Crystal record: Sc3Co6Ga5 (Pmmn)

The starting structure is that of Nd3Au6Sn5 (Pmmn), with Au replaced by Co, Sn replaced by Ga, and Nd replaced by Sc.

Method
VASP relaxed the atoms and the lattice in PBE, with PBE PAW potentials (Sc_sv, Co, Ga_d), a 520 eV cutoff, Gaussian smearing of 0.1 eV and 7×3×3 k-points along the computed cell's own vectors. The spins are collinear and spin–orbit coupling is left out, so no moment has an orbital part. An atom's moment is the part within a sphere round it, so the atoms' moments needn't add up to the cell's. In a test, such moments on V to Ni lay typically 0.2 to 0.4 μB from measured ordered moments. In a test, a search of spin orders like the one below ended with antiparallel spins for three in four known antiferromagnets, and with parallel ones for seven in eight ferromagnets.

Computing times, on virtual CPUs of a shared Intel Xeon server
Method | k-points | Work | Runs | Total CPU time
PBE (VASP) | 7×3×3 | 1 cell of 28 atoms, relaxed | 4 | 6.9 h
A total includes any relaxation, mostly from another method's geometry, and further runs for band edges, spin states, other properties or references, whose cells and meshes can differ.

The PBE formation energy is against the pure elements, each relaxed by the same method, and has no fitted corrections. In a test on known compounds, such values lay typically 0.05 eV per atom from measured enthalpies, and over 0.18 in one case of ten. It doesn't show whether the crystal is stable against other compounds.

Results
Net spin moment of the 28-atom cell: PBE gives 0.61 μB
Formation energy: PBE gives −0.387 eV/atom
Volume: PBE gives 14.33 Å³ per atom

In PBE the state given has antiparallel spins that don't cancel, and no gap or one of under 0.1 eV. Its spins started with sizes of 2.5 μB on Co. The crystal was first relaxed from a start with parallel spins, and one other pattern of signs was then tried at that geometry. The first state is the one given. The other had antiparallel spins that cancel, and lay within 1 meV per atom of Co of it, above or below. So small a difference leaves the true order open. The relaxation kept the symmetry of the atoms and their starting spins. Any distortions of under 0.02 Å were then averaged out.

Structure
The crystal is orthorhombic, Pmmn (No. 59, origin choice 1), with a = 4.032 Å, b = 10.988 Å, c = 9.059 Å. These and the sites are of the conventional cell, and the computed one has 28 atoms.

Element | Site | Position | Spin moment in PBE (μB)
Sc | 2a | 0, 0, 0.7424 | −0.01
Sc | 4e | 0, 0.2968, 0.7603 | −0.01
Co | 4e | 0, 0.1414, 0.0223 | −0.23
Co | 2b | 1/2, 0, 0.0796 | −0.09
Co | 4e | 0, 0.3654, 0.3825 | 0.17
Co | 2b | 1/2, 0, 0.4073 | 0.57
Ga | 4e | 0, 0.1482, 0.4688 | −0.01
Ga | 4e | 0, 0.3500, 0.1164 | 0.01
Ga | 2a | 0, 0, 0.2309 | 0.00